Relaxed structures: Ir7Pt

Biaxial strain was applied to Ir7Pt in the (010) plane. Positive strain is tensile. The atoms and the rest of the lattice relaxed, so that the only stress is the imposed one.

Ir7Pt (Cmmm), relaxed in vdW-DF-C09 (SIESTA):
{"group": "Cmmm", "cell": {"a": 5.445, "b": 7.705, "c": 5.448}, "sites": [["Ir", "2a", 0, 0, 0], ["Ir", "2b", 0, 0.5, 0], ["Ir", "2d", 0, 0, 0.5], ["Ir", "8m", 0.25, 0.25, 0.247], ["Pt", "2c", 0, 0.5, 0.5]]}

Ir7Pt (Cmmm), -2.4% biaxial strain in the (010) plane, relaxed in r2SCAN (VASP):
{"group": "Cmmm", "cell": {"a": 5.33, "b": 7.891, "c": 5.333}, "sites": [["Ir", "2a", 0, 0, 0], ["Ir", "2b", 0, 0.5, 0], ["Ir", "2d", 0, 0, 0.5], ["Ir", "8m", 0.25, 0.25, 0.2479], ["Pt", "2c", 0, 0.5, 0.5]]}

Ir7Pt (Cmmm), -2.4% biaxial strain in the (010) plane, relaxed in PBEsol (VASP):
{"group": "Cmmm", "cell": {"a": 5.303, "b": 7.851, "c": 5.305}, "sites": [["Ir", "2a", 0, 0, 0], ["Ir", "2b", 0, 0.5, 0], ["Ir", "2d", 0, 0, 0.5], ["Ir", "8m", 0.25, 0.25, 0.248], ["Pt", "2c", 0, 0.5, 0.5]]}

Ir7Pt (Cmmm), -2.4% biaxial strain in the (010) plane, relaxed in vdW-DF-C09 (SIESTA):
{"group": "Cmmm", "cell": {"a": 5.314, "b": 7.875, "c": 5.318}, "sites": [["Ir", "2a", 0, 0, 0], ["Ir", "2b", 0, 0.5, 0], ["Ir", "2d", 0, 0, 0.5], ["Ir", "8m", 0.25, 0.25, 0.2478], ["Pt", "2c", 0, 0.5, 0.5]]}

Ir7Pt (Cmmm), -1.2% biaxial strain in the (010) plane, relaxed in r2SCAN (VASP):
{"group": "Cmmm", "cell": {"a": 5.395, "b": 7.81, "c": 5.399}, "sites": [["Ir", "2a", 0, 0, 0], ["Ir", "2b", 0, 0.5, 0], ["Ir", "2d", 0, 0, 0.5], ["Ir", "8m", 0.25, 0.25, 0.2475], ["Pt", "2c", 0, 0.5, 0.5]]}

Ir7Pt (Cmmm), -1.2% biaxial strain in the (010) plane, relaxed in PBEsol (VASP):
{"group": "Cmmm", "cell": {"a": 5.368, "b": 7.77, "c": 5.37}, "sites": [["Ir", "2a", 0, 0, 0], ["Ir", "2b", 0, 0.5, 0], ["Ir", "2d", 0, 0, 0.5], ["Ir", "8m", 0.25, 0.25, 0.2476], ["Pt", "2c", 0, 0.5, 0.5]]}

Ir7Pt (Cmmm), -1.2% biaxial strain in the (010) plane, relaxed in vdW-DF-C09 (SIESTA):
{"group": "Cmmm", "cell": {"a": 5.379, "b": 7.788, "c": 5.384}, "sites": [["Ir", "2a", 0, 0, 0], ["Ir", "2b", 0, 0.5, 0], ["Ir", "2d", 0, 0, 0.5], ["Ir", "8m", 0.25, 0.25, 0.2476], ["Pt", "2c", 0, 0.5, 0.5]]}

Ir7Pt (Cmmm), +1.2% biaxial strain in the (010) plane, relaxed in r2SCAN (VASP):
{"group": "Cmmm", "cell": {"a": 5.526, "b": 7.65, "c": 5.53}, "sites": [["Ir", "2a", 0, 0, 0], ["Ir", "2b", 0, 0.5, 0], ["Ir", "2d", 0, 0, 0.5], ["Ir", "8m", 0.25, 0.25, 0.2465], ["Pt", "2c", 0, 0.5, 0.5]]}

Ir7Pt (Cmmm), +1.2% biaxial strain in the (010) plane, relaxed in PBEsol (VASP):
{"group": "Cmmm", "cell": {"a": 5.499, "b": 7.61, "c": 5.5}, "sites": [["Ir", "2a", 0, 0, 0], ["Ir", "2b", 0, 0.5, 0], ["Ir", "2d", 0, 0, 0.5], ["Ir", "8m", 0.25, 0.25, 0.2467], ["Pt", "2c", 0, 0.5, 0.5]]}

Ir7Pt (Cmmm), +1.2% biaxial strain in the (010) plane, relaxed in vdW-DF-C09 (SIESTA):
{"group": "Cmmm", "cell": {"a": 5.51, "b": 7.615, "c": 5.514}, "sites": [["Ir", "2a", 0, 0, 0], ["Ir", "2b", 0, 0.5, 0], ["Ir", "2d", 0, 0, 0.5], ["Ir", "8m", 0.25, 0.25, 0.2467], ["Pt", "2c", 0, 0.5, 0.5]]}

Ir7Pt (Cmmm), +2.4% biaxial strain in the (010) plane, relaxed in r2SCAN (VASP):
{"group": "Cmmm", "cell": {"a": 5.592, "b": 7.574, "c": 5.596}, "sites": [["Ir", "2a", 0, 0, 0], ["Ir", "2b", 0, 0.5, 0], ["Ir", "2d", 0, 0, 0.5], ["Ir", "8m", 0.25, 0.25, 0.2459], ["Pt", "2c", 0, 0.5, 0.5]]}

Ir7Pt (Cmmm), +2.4% biaxial strain in the (010) plane, relaxed in PBEsol (VASP):
{"group": "Cmmm", "cell": {"a": 5.564, "b": 7.533, "c": 5.566}, "sites": [["Ir", "2a", 0, 0, 0], ["Ir", "2b", 0, 0.5, 0], ["Ir", "2d", 0, 0, 0.5], ["Ir", "8m", 0.25, 0.25, 0.2462], ["Pt", "2c", 0, 0.5, 0.5]]}

Ir7Pt (Cmmm), +2.4% biaxial strain in the (010) plane, relaxed in vdW-DF-C09 (SIESTA):
{"group": "Cmmm", "cell": {"a": 5.575, "b": 7.529, "c": 5.58}, "sites": [["Ir", "2a", 0, 0, 0], ["Ir", "2b", 0, 0.5, 0], ["Ir", "2d", 0, 0, 0.5], ["Ir", "8m", 0.25, 0.25, 0.2462], ["Pt", "2c", 0, 0.5, 0.5]]}

Ir7Pt (Cmmm), +2.4% biaxial strain in the (010) plane, other dimensions held, relaxed in r2SCAN (VASP):
{"group": "Cmmm", "cell": {"a": 5.592, "b": 7.728, "c": 5.596}, "sites": [["Ir", "2a", 0, 0, 0], ["Ir", "2b", 0, 0.5, 0], ["Ir", "2d", 0, 0, 0.5], ["Ir", "8m", 0.25, 0.25, 0.2459], ["Pt", "2c", 0, 0.5, 0.5]]}

Ir7Pt (Cmmm), +2.4% biaxial strain in the (010) plane, other dimensions held, relaxed in PBEsol (VASP):
{"group": "Cmmm", "cell": {"a": 5.564, "b": 7.689, "c": 5.566}, "sites": [["Ir", "2a", 0, 0, 0], ["Ir", "2b", 0, 0.5, 0], ["Ir", "2d", 0, 0, 0.5], ["Ir", "8m", 0.25, 0.25, 0.2461], ["Pt", "2c", 0, 0.5, 0.5]]}

Ir7Pt (Cmmm), +2.4% biaxial strain in the (010) plane, other dimensions held, relaxed in vdW-DF-C09 (SIESTA):
{"group": "Cmmm", "cell": {"a": 5.575, "b": 7.704, "c": 5.58}, "sites": [["Ir", "2a", 0, 0, 0], ["Ir", "2b", 0, 0.5, 0], ["Ir", "2d", 0, 0, 0.5], ["Ir", "8m", 0.25, 0.25, 0.2462], ["Pt", "2c", 0, 0.5, 0.5]]}
